Relaxed structures: Sc2Ge2Se5

One point defect at a time was put into Sc2Ge2Se5: Sc vacancy (site 1 of 2); Se vacancy (site 1 of 5); H interstitial. The perfect cell has 36 atoms. Its lattice was held, and the atoms relaxed.

Sc2Ge2Se5 (Cm), relaxed in r2SCAN:
{"group": "Cm", "cell": {"a": 12.441, "b": 5.519, "c": 8.814, "beta": 134.73}, "sites": [["Ge", "2a", 0.0142, 0.5, 0.9945], ["Ge", "2a", 0.2159, 0.5, 0.8008], ["Sc", "2a", 0.0886, 0, 0.4011], ["Sc", "2a", 0.3964, 0.5, 0.5919], ["Se", "2a", 0.1107, 0.5, 0.4141], ["Se", "2a", 0.1845, 0, 0.7791], ["Se", "2a", 0.3052, 0.5, 0.2165], ["Se", "2a", 0.3883, 0, 0.6033], ["Se", "2a", 0.4962, 0.5, 0.9986]]}

A neutral Sc vacancy (site 1 of 2) in Sc2Ge2Se5 (Cm), 36-atom cell, relaxed in r2SCAN:
35
Lattice="-6.2083 -5.5193 6.257 6.2083 -5.5193 -6.257 6.2324 -5.5193 6.2663" pbc="T T T"
Sc 7.53 -8.239 -2.523
Se 3.626 -5.519 -1.16
Ge 5.971 -5.519 -0.061
Se 6.279 -8.295 0.012
Ge 6.365 -11.039 0.109
Ge 2.37 -5.519 0.955
Ge 2.19 -11.039 1.299
Se 8.716 -11.039 1.302
Ge 8.517 -8.268 1.308
Se 2.567 -8.305 1.376
Se 2.567 -2.733 1.376
Se 5.172 -5.519 2.42
Se 5.169 -11.039 2.486
Se -1.106 -8.224 2.485
Se -1.106 -2.815 2.485
Sc 4.989 -8.271 2.579
Sc -1.232 -5.519 2.648
Se 7.444 -13.796 3.659
Se 1.253 -11.039 3.659
Sc 7.587 -11.039 3.717
Sc 1.322 -8.319 3.734
Se 7.444 -8.282 3.659
Se 1.196 -5.519 3.829
Se 3.801 -13.842 4.912
Se 3.801 -8.236 4.912
Se -2.463 -5.519 4.915
Se 6.289 -11.039 6.202
Se 0.07 -8.263 6.269
Ge 5.898 -13.853 6.401
Ge 5.898 -8.224 6.401
Se 2.615 -11.039 7.574
Ge 2.309 -8.29 7.565
Sc -1.219 -8.287 8.836
Sc 1.468 -11.039 10.011
Se 0.112 -11.039 12.419

A neutral Sc vacancy (site 1 of 2) in Sc2Ge2Se5 (Cm), 36-atom cell, relaxed in PBEsol:
35
Lattice="-6.0553 -5.4588 6.1509 6.0553 -5.4588 -6.1509 6.126 -5.4588 6.2069" pbc="T T T"
Sc 7.334 -8.142 -2.444
Se 3.583 -5.459 -1.212
Ge 5.962 -5.459 -0.101
Se 6.125 -8.199 0.041
Se 0.03 -5.459 -0.032
Ge 6.23 -10.918 0.132
Ge 2.381 -5.459 0.935
Ge 2.246 -10.918 1.147
Se 8.555 -10.918 1.327
Se 2.486 -8.191 1.335
Ge 8.437 -8.192 1.276
Se 2.486 -2.727 1.335
Se 5.012 -5.459 2.406
Se 4.994 -10.918 2.482
Se -1.132 -8.142 2.492
Se -1.132 -2.776 2.492
Sc 4.897 -8.173 2.57
Sc -1.2 -5.459 2.61
Se 1.259 -10.918 3.647
Se 7.296 -13.645 3.68
Sc 7.409 -10.918 3.707
Sc 1.279 -8.234 3.707
Se 7.296 -8.191 3.68
Se 1.211 -5.459 3.755
Se 3.711 -13.703 4.898
Se 3.711 -8.132 4.898
Se -2.431 -5.459 4.905
Se 0.07 -8.178 6.191
Ge 5.888 -13.69 6.358
Ge 5.888 -8.146 6.358
Ge 2.381 -8.185 7.427
Se 2.567 -10.918 7.479
Sc -1.159 -8.204 8.721
Sc 1.397 -10.918 9.877
Se 0.121 -10.918 12.259

A neutral Se vacancy (site 1 of 5) in Sc2Ge2Se5 (Cm), 36-atom cell, relaxed in r2SCAN:
35
Lattice="-6.2083 -5.5193 6.257 6.2083 -5.5193 -6.257 6.2324 -5.5193 6.2663" pbc="T T T"
Sc 4.944 -5.519 -3.784
Sc 7.612 -8.382 -2.513
Se 3.817 -5.519 -1.386
Ge 6.06 -5.519 -0.066
Ge 5.94 -11.039 0.02
Se 6.275 -8.282 -0.019
Se 0.06 -5.519 -0.009
Se 0.06 -11.039 0.062
Ge 8.526 -8.273 1.243
Ge 2.326 -5.519 1.212
Se 8.789 -11.039 1.376
Se 2.516 -8.319 1.38
Se 2.516 -2.72 1.38
Ge 1.934 -11.039 1.812
Se 5.197 -5.519 2.374
Se 5.158 -11.039 2.472
Se -1.048 -8.291 2.505
Sc 4.96 -8.294 2.529
Se -1.048 -2.748 2.505
Sc -1.232 -5.519 2.553
Se 7.412 -13.801 3.657
Sc 7.611 -11.039 3.744
Se 7.412 -8.277 3.657
Sc 1.404 -8.176 3.744
Se 1.264 -5.519 3.652
Se 3.766 -13.703 4.88
Se 3.766 -8.375 4.88
Se -2.417 -5.519 4.867
Se 0.067 -8.276 6.238
Ge 6.07 -13.802 6.333
Ge 6.07 -8.275 6.333
Ge 2.318 -8.285 7.5
Se 2.597 -11.039 7.652
Sc -1.248 -8.264 8.786
Sc 1.449 -11.039 10.019

A neutral Se vacancy (site 1 of 5) in Sc2Ge2Se5 (Cm), 36-atom cell, relaxed in PBEsol:
35
Lattice="-6.0553 -5.4588 6.1509 6.0553 -5.4588 -6.1509 6.126 -5.4588 6.2069" pbc="T T T"
Sc 4.808 -5.459 -3.695
Sc 7.412 -8.281 -2.445
Se 3.693 -5.459 -1.318
Ge 6.034 -5.459 -0.059
Ge 5.865 -10.918 0.037
Se 6.116 -8.193 0.001
Se 0.026 -5.459 -0.013
Se 0.035 -10.918 0.054
Ge 8.426 -8.185 1.202
Ge 2.341 -5.459 1.152
Se 2.464 -8.233 1.331
Se 2.464 -2.685 1.331
Se 8.59 -10.918 1.359
Ge 1.952 -10.918 1.788
Se 5.06 -5.459 2.36
Se 4.989 -10.918 2.481
Se -1.071 -8.204 2.488
Sc 4.881 -8.2 2.525
Sc -1.196 -5.459 2.532
Se -1.071 -2.713 2.488
Se 1.26 -5.459 3.646
Se 7.286 -13.648 3.668
Sc 7.422 -10.918 3.734
Se 7.286 -8.187 3.668
Sc 1.356 -8.095 3.706
Se -2.385 -5.459 4.826
Se 3.682 -13.541 4.859
Se 3.682 -8.294 4.859
Se 0.061 -8.183 6.152
Ge 6.059 -13.653 6.274
Ge 6.059 -8.182 6.274
Ge 2.37 -8.192 7.353
Se 2.556 -10.918 7.513
Sc -1.174 -8.177 8.676
Sc 1.423 -10.918 9.887

A neutral H interstitial in Sc2Ge2Se5 (Cm), 36-atom cell, relaxed in r2SCAN:
37
Lattice="-6.2083 -5.5193 6.257 6.2083 -5.5193 -6.257 6.2324 -5.5193 6.2663" pbc="T T T"
Sc 4.981 -5.47 -3.703
Sc 7.551 -8.25 -2.514
Se 3.751 -5.505 -1.361
Se 0.024 -10.988 -0.001
Ge 5.962 -11.015 0.013
Se 6.238 -8.276 -0.014
Se 0.042 -5.464 0.009
Ge 5.971 -5.483 -0.004
Ge 0.096 -2.824 0.211
Ge 2.294 -10.978 1.222
Ge 8.52 -8.344 1.248
Ge 2.312 -5.581 1.238
Se 8.774 -10.981 1.381
Se 2.521 -8.234 1.352
Se 2.52 -2.703 1.361
Sc 5.029 -8.251 2.422
Se -1.169 -8.244 2.435
Se 5.097 -10.99 2.493
Se 5.111 -5.502 2.474
Se -1.081 -2.727 2.49
Sc -1.23 -5.479 2.557
Se 7.432 -8.241 3.648
Se 7.421 -13.76 3.686
Se 1.244 -10.985 3.681
Sc 7.583 -10.972 3.729
Sc 1.224 -8.251 3.676
Se 1.232 -5.511 3.683
Se 3.764 -13.783 4.878
Se 3.754 -8.279 4.896
Se -2.461 -5.501 4.9
H 3.814 -6.825 5.108
Ge 5.955 -13.839 6.254
Se 0.013 -8.277 6.274
Se 2.567 -10.972 7.636
Ge 2.261 -8.355 7.56
Sc -1.221 -8.254 8.804
Sc 1.374 -11.003 9.987

A neutral H interstitial in Sc2Ge2Se5 (Cm), 36-atom cell, relaxed in PBEsol:
37
Lattice="-6.0553 -5.4588 6.1509 6.0553 -5.4588 -6.1509 6.126 -5.4588 6.2069" pbc="T T T"
Sc 4.868 -5.431 -3.627
Sc 7.362 -8.168 -2.463
Se 3.647 -5.444 -1.302
Ge 5.952 -10.902 0.041
Se 6.078 -8.169 -0.012
Ge 5.959 -5.432 0.03
Ge 0.072 -2.749 0.147
Ge 2.332 -10.863 1.149
Ge 8.397 -8.191 1.189
Ge 2.333 -5.472 1.152
Se 2.45 -8.164 1.318
Se 2.484 -2.704 1.315
Se 8.575 -10.893 1.351
Se -1.194 -8.162 2.433
Sc 4.936 -8.164 2.421
Se 4.951 -10.873 2.503
Sc -1.192 -5.426 2.523
Se 4.962 -5.448 2.486
Se -1.115 -2.703 2.461
Sc 1.176 -8.169 3.642
Se 7.295 -13.618 3.71
Se 1.243 -10.873 3.664
Sc 7.407 -10.867 3.715
Se 7.301 -8.16 3.657
Se 1.229 -5.455 3.663
Se 3.678 -13.636 4.867
Se 3.683 -8.187 4.878
Se -2.41 -5.435 4.85
H 3.743 -6.71 5.079
Se 6.129 -16.353 6.202
Ge 5.953 -13.649 6.231
Se 6.129 -10.884 6.202
Se 0.012 -8.17 6.192
Se 2.52 -10.884 7.5
Ge 2.286 -8.205 7.459
Sc -1.16 -8.165 8.704
Sc 1.352 -10.906 9.866
